Crystal record: Sr4Ir4CdInSi2 (I4mm)

Sr4Ir4CdInSi2 was built from Sr2Ir2InSi (P4mm) by replacing 50% of the In by Cd in an ordered pattern.

r2SCAN: meta-GGA DFT (our DFT code), gave the structure
PBEsol: plane-wave DFT (our DFT code), relaxed for itself
PET-MAD-S 1.6: machine-learned potential, relaxed for itself
OFR2: meta-GGA DFT (VASP), relaxed for itself

Computing times, on virtual CPUs of a shared Intel Xeon server
Method | k-points | One run
r2SCAN (our DFT code) | 6×6×6 | 3.6 min on 1 CPU
PBEsol (our DFT code) | 6×6×6 | 2.4 min on 1 CPU
r2SCAN+rVV10 (VASP) | 6×6×6 | not given
OFR2 (VASP) | 6×6×6 | not given
HSE06 (our DFT code) | 6×6×6 | 2 min on 12 CPUs
PET-MAD-S 1.6 | n/a | under 1 s on 1 CPU
One run is the wall time to compute the 12-atom cell from scratch, at fixed geometry with those k-points, plus any analysis of its bands, orbitals and charges, which differs between methods.

OFR2 is an orbital-free form of r2SCAN, made for metals, which takes the density's Laplacian in place of the kinetic energy density. The density of states is a broadened average over interpolated bands, and can be 20% or more from the value at the Fermi level itself.

The crystal is tetragonal (I4mm). Its primitive cell in extended XYZ format, in Å:
12
Lattice="-4.3581 4.3581 0 -4.3581 -4.3581 0 4.3581 0 7.7188" pbc="T T T"
Si -2.179 -2.179 6.4
Si -2.179 2.179 6.4
Sr -4.358 0 7.661
Sr -4.358 0 0.005
Sr -2.179 -2.179 2.917
Sr -2.179 2.179 2.917
Cd 0 0 3.641
In -4.358 0 3.858
Ir 2.14 0 5.419
Ir -2.14 0 5.419
Ir 0 2.14 5.419
Ir 0 -2.14 5.419

Formation energy (eV/atom): r2SCAN gives −0.563, PBEsol gives −0.478, PET-MAD-S 1.6 gives −0.549, OFR2 gives −0.518
Volume per atom (Å³): r2SCAN gives 24.43, PBEsol gives 23.68, PET-MAD-S 1.6 gives 24.68, OFR2 gives 23.89
Bulk modulus (GPa): PBEsol gives 52, PET-MAD-S 1.6 gives 50
Density of states within 0.4 eV of E_F (states/eV per atom): r2SCAN gives 0.37, PBEsol gives 0.41, OFR2 gives 0.40
Shear modulus (GPa): PBEsol gives 35, PET-MAD-S 1.6 gives 37
Debye temperature from elasticity (K): PBEsol gives 237, PET-MAD-S 1.6 gives 245

It has no band gap in r2SCAN. It has none in HSE06 either.

At 0 K, r2SCAN finds no imaginary vibration at the zone centre.